Relaxed structures: Zn2SiO4

In Zn2SiO4, one Zn atom in 8 was replaced by Cu or Au. All runs used one cell of 28 atoms, in which the atoms and the lattice relaxed.

Zn2SiO4 (I-42d), relaxed in PBE (VASP):
{"group": "I-42d", "cell": {"a": 7.124, "c": 6.519}, "sites": [["O", "16e", 0.0162, 0.6916, 0.8927], ["Si", "4b", 0, 0, 0.5], ["Zn", "8d", 0.1564, 0.25, 0.125]]}

Cu substituting for Zn in Zn2SiO4 (I-42d), 1 in 8, spin-polarized, relaxed in PBE (VASP):
28
Lattice="-0.0322 0 -6.4762 0 7.1929 0 7.0982 0 0.0351" pbc="T T T"
Si 3.49 3.595 -6.451
O 2.154 0.133 -5.784
O 4.879 7.034 -5.793
Zn 1.044 1.789 -5.644
Zn 5.96 5.38 -5.621
O 2.117 3.461 -5.542
O 4.811 3.762 -5.465
Si 3.526 7.185 -4.861
O 0.116 5.837 -4.169
O 6.929 1.369 -4.079
O 3.678 1.369 -3.963
Cu 5.304 2.51 -4.021
Zn 1.754 4.718 -4.039
O 3.393 5.837 -3.909
Si 7.081 7.185 -3.181
O 5.796 3.762 -2.577
O 1.392 3.461 -2.536
Zn 2.465 1.789 -2.434
Zn 4.647 5.38 -2.422
O 1.355 0.133 -2.294
O 5.728 7.034 -2.249
Si 0.019 3.595 -1.626
O 3.683 2.238 -0.908
O 3.415 4.954 -0.915
Zn 5.32 1.118 -0.783
Zn 1.771 6.074 -0.801
O 6.956 2.238 -0.658
O 0.126 4.954 -0.687

Au substituting for Zn in Zn2SiO4 (I-42d), 1 in 8, spin-polarized, relaxed in PBE (VASP):
28
Lattice="-0.0495 0.0292 -6.4716 -0.0762 7.2738 -0.0316 7.1892 -0.0753 0.0525" pbc="T T T"
O 2.169 0.067 -5.768
Zn 1.165 1.76 -5.703
O 4.81 7.146 -5.744
Zn 5.978 5.567 -5.63
O 2.06 3.523 -5.547
O 4.726 3.998 -5.512
Si 3.506 -0.016 -4.779
Au 5.76 2.575 -4.496
O 0.017 1.305 -4.075
O 0.017 5.881 -4.108
Zn 1.666 4.737 -4.011
O 3.549 1.356 -3.905
O 3.304 5.882 -3.885
Si -0.095 7.227 -3.152
O 1.282 3.482 -2.488
Zn 4.618 5.369 -2.471
Zn 2.409 1.818 -2.423
O 5.751 3.738 -2.446
O 1.311 0.121 -2.163
O 5.686 7.065 -2.245
Si 7.107 3.571 -1.513
O 3.347 4.964 -0.979
O 3.641 2.236 -0.855
Zn 5.272 1.096 -0.789
Zn 1.736 6.084 -0.814
O 6.964 2.198 -0.564
O 0.06 5.015 -0.645
Si 3.467 3.641 -0.005
